Relaxed structures: ZnGeN2

In ZnGeN2, every Zn atom was replaced by Mg or Cd. Each began in the structure of ZnGeN2, and the atoms and the lattice relaxed within its symmetry.

ZnGeN2 (R3m), relaxed in r2SCAN+D3(BJ) (VASP):
{"group": "R3m", "cell": {"a": 3.173, "c": 15.765}, "sites": [["Ge", "3a", 0, 0, 0.6096], ["N", "3a", 0, 0, 0.2313], ["N", "3a", 0, 0, 0.722], ["Zn", "3a", 0, 0, 0.0992]]}

ZnGeN2 (R3m), relaxed in rev-vdW-DF2 (Quantum ESPRESSO):
{"group": "R3m", "cell": {"a": 3.197, "c": 15.833}, "sites": [["Ge", "3a", 0, 0, 0.5553], ["N", "3a", 0, 0, 0.4426], ["N", "3a", 0, 0, 0.9336], ["Zn", "3a", 0, 0, 0.0658]]}

ZnGeN2 (R3m), relaxed in vdW-DF2 (VASP):
{"group": "R3m", "cell": {"a": 3.305, "c": 16.296}, "sites": [["Ge", "3a", 0, 0, 0.61], ["N", "3a", 0, 0, 0.2311], ["N", "3a", 0, 0, 0.7225], ["Zn", "3a", 0, 0, 0.0985]]}

MgGeN2 (R3m), relaxed in r2SCAN+D3(BJ) (VASP):
{"group": "R3m", "cell": {"a": 3.187, "c": 16.09}, "sites": [["Ge", "3a", 0, 0, 0.6112], ["Mg", "3a", 0, 0, 0.0993], ["N", "3a", 0, 0, 0.2314], ["N", "3a", 0, 0, 0.7202]]}

MgGeN2 (R3m), relaxed in vdW-DF2 (VASP):
{"group": "R3m", "cell": {"a": 3.302, "c": 16.423}, "sites": [["Ge", "3a", 0, 0, 0.6116], ["Mg", "3a", 0, 0, 0.0986], ["N", "3a", 0, 0, 0.2302], ["N", "3a", 0, 0, 0.7218]]}

CdGeN2 (R3m), relaxed in r2SCAN+D3(BJ) (VASP):
{"group": "R3m", "cell": {"a": 3.281, "c": 17.315}, "sites": [["Cd", "3a", 0, 0, 0.1049], ["Ge", "3a", 0, 0, 0.6101], ["N", "3a", 0, 0, 0.2364], ["N", "3a", 0, 0, 0.7109]]}

CdGeN2 (R3m), relaxed in rev-vdW-DF2 (Quantum ESPRESSO):
{"group": "R3m", "cell": {"a": 3.306, "c": 17.293}, "sites": [["Cd", "3a", 0, 0, 0.1045], ["Ge", "3a", 0, 0, 0.6098], ["N", "3a", 0, 0, 0.2363], ["N", "3a", 0, 0, 0.7116]]}

CdGeN2 (R3m), relaxed in vdW-DF2 (VASP):
{"group": "R3m", "cell": {"a": 3.457, "c": 17.707}, "sites": [["Cd", "3a", 0, 0, 0.0617], ["Ge", "3a", 0, 0, 0.5547], ["N", "3a", 0, 0, 0.4524], ["N", "3a", 0, 0, 0.9284]]}

CdGeN2 (R3m), held on the lattice of ZnGeN2, relaxed in r2SCAN+D3(BJ) (VASP):
{"group": "R3m", "cell": {"a": 3.173, "c": 15.765}, "sites": [["Cd", "3a", 0, 0, 0.1053], ["Ge", "3a", 0, 0, 0.6061], ["N", "3a", 0, 0, 0.2378], ["N", "3a", 0, 0, 0.713]]}

CdGeN2 (R3m), held on the lattice of ZnGeN2, relaxed in rev-vdW-DF2 (Quantum ESPRESSO):
{"group": "R3m", "cell": {"a": 3.197, "c": 15.833}, "sites": [["Cd", "3a", 0, 0, 0.1049], ["Ge", "3a", 0, 0, 0.606], ["N", "3a", 0, 0, 0.2377], ["N", "3a", 0, 0, 0.7136]]}

CdGeN2 (R3m), held on the lattice of ZnGeN2, relaxed in vdW-DF2 (VASP):
{"group": "R3m", "cell": {"a": 3.305, "c": 16.296}, "sites": [["Cd", "3a", 0, 0, 0.1041], ["Ge", "3a", 0, 0, 0.6069], ["N", "3a", 0, 0, 0.2373], ["N", "3a", 0, 0, 0.7138]]}
